Relaxed structures: HfSiSe

In HfSiSe, every Se atom was replaced by S or Te. Each began in the structure of HfSiSe, and the atoms and the lattice relaxed within its symmetry.

HfSiSe (P4/nmm), relaxed in PBE+D3(BJ) (VASP):
{"group": "P4/nmm", "origin": 2, "cell": {"a": 3.575, "c": 8.264}, "sites": [["Hf", "2c", 0.25, 0.25, 0.7451], ["Se", "2c", 0.25, 0.25, 0.3789], ["Si", "2a", 0.25, 0.75, 0]]}

HfSiSe (P4/nmm), relaxed in r2SCAN+rVV10 (VASP):
{"group": "P4/nmm", "origin": 2, "cell": {"a": 3.586, "c": 8.378}, "sites": [["Hf", "2c", 0.25, 0.25, 0.7478], ["Se", "2c", 0.25, 0.25, 0.3751], ["Si", "2a", 0.25, 0.75, 0]]}

HfSiSe (P4/nmm), relaxed in vdW-DF-cx (SIESTA):
{"group": "P4/nmm", "origin": 2, "cell": {"a": 3.611, "c": 8.333}, "sites": [["Hf", "2c", 0.25, 0.25, 0.7467], ["Se", "2c", 0.25, 0.25, 0.3774], ["Si", "2a", 0.25, 0.75, 0]]}

HfSiS (P4/nmm), relaxed in PBE+D3(BJ) (VASP):
{"group": "P4/nmm", "origin": 2, "cell": {"a": 3.497, "c": 7.932}, "sites": [["Hf", "2c", 0.25, 0.25, 0.7304], ["S", "2c", 0.25, 0.25, 0.3805], ["Si", "2a", 0.25, 0.75, 0]]}

HfSiS (P4/nmm), relaxed in r2SCAN+rVV10 (VASP):
{"group": "P4/nmm", "origin": 2, "cell": {"a": 3.517, "c": 7.974}, "sites": [["Hf", "2c", 0.25, 0.25, 0.7313], ["S", "2c", 0.25, 0.25, 0.3793], ["Si", "2a", 0.25, 0.75, 0]]}

HfSiS (P4/nmm), held on the lattice of HfSiSe, relaxed in PBE+D3(BJ) (VASP):
{"group": "P4/nmm", "origin": 2, "cell": {"a": 3.58, "c": 8.223}, "sites": [["Hf", "2c", 0.25, 0.25, 0.735], ["S", "2c", 0.25, 0.25, 0.3762], ["Si", "2a", 0.25, 0.75, 0]]}

HfSiS (P4/nmm), held on the lattice of HfSiSe, relaxed in r2SCAN+rVV10 (VASP):
{"group": "P4/nmm", "origin": 2, "cell": {"a": 3.601, "c": 8.282}, "sites": [["Hf", "2c", 0.25, 0.25, 0.737], ["S", "2c", 0.25, 0.25, 0.374], ["Si", "2a", 0.25, 0.75, 0]]}
